Crystal record: NaHgGaF6 (P312)

NaHgGaF6 was derived from KHgGaF6 (P312) by replacing K by Na.

How was it computed?
We optimised the atoms and lattice with plane-wave PBEsol in VASP, keeping the symmetry. We then ran the hybrid HSE06 (VASP) on the result. For comparison we relaxed it with the machine-learned potential PET-MAD-S 1.6+D3(BJ).

Computing times, on virtual CPUs of a shared AMD EPYC server
Method | k-points | One run
PBEsol (VASP) | 5×5×4 | 1.9 min on 1 CPU
r2SCAN (VASP) | 5×5×4 | 3.7 min on 1 CPU
v2-sregTM (VASP) | 5×5×4 | 2.6 min on 1 CPU
HSE06 (VASP) | 3×3×3 | 2.2 min on 12 CPUs
DD-r2SCANH (VASP) | 3×3×3 | 2.4 min on 12 CPUs
PET-MAD-S 1.6+D3(BJ) | n/a | under 1 s on 1 CPU
One run is the wall time to compute the 9-atom cell from scratch, at fixed geometry with those k-points, plus any analysis of its bands, orbitals and charges, which differs between methods. One run of DD-r2SCANH (VASP) leaves out the run for its permittivity.

Spin-orbit coupling is left out of the properties listed below, though the crystal holds Hg.

What does the calculation predict?
Property | Method and value
Band gap (eV) | PBEsol gives 2.81, HSE06 gives 4.87
Formation energy (eV/atom) | PBEsol gives −2.269, PET-MAD-S 1.6+D3(BJ) gives −2.517
Volume per atom (Å³) | PBEsol gives 14.32, PET-MAD-S 1.6+D3(BJ) gives 13.82
Bulk modulus (GPa) | PBEsol gives 37, PET-MAD-S 1.6+D3(BJ) gives 44
Harmonic-mean electron mass (m_e) | PBEsol gives 0.626
Mean electronic permittivity | PBEsol gives 2.38

In PBEsol the gap is indirect; the valence edge is mainly F p and Hg d; the conduction edge is mainly Hg s and F p. The hybrid DD-r2SCANH in the program VASP disagrees on the band gap, giving 7.80 eV.

What is known of its stability?
At 0 K, PBEsol finds a vibration that is very soft or unstable.

Where are the atoms?
The crystal is trigonal (P312). Its primitive cell in POSCAR format:
NaHgGaF6
1.0
5.6003 0 0
-2.8001 4.85 0
0 0 4.744
F Na Ga Hg
6 1 1 1
Direct
0.381 0.0521 0.726
0.9479 0.3289 0.726
0.6711 0.619 0.726
0.9479 0.619 0.274
0.6711 0.0521 0.274
0.381 0.3289 0.274
0 0 0
0.6667 0.3333 0.5
0.3333 0.6667 0.5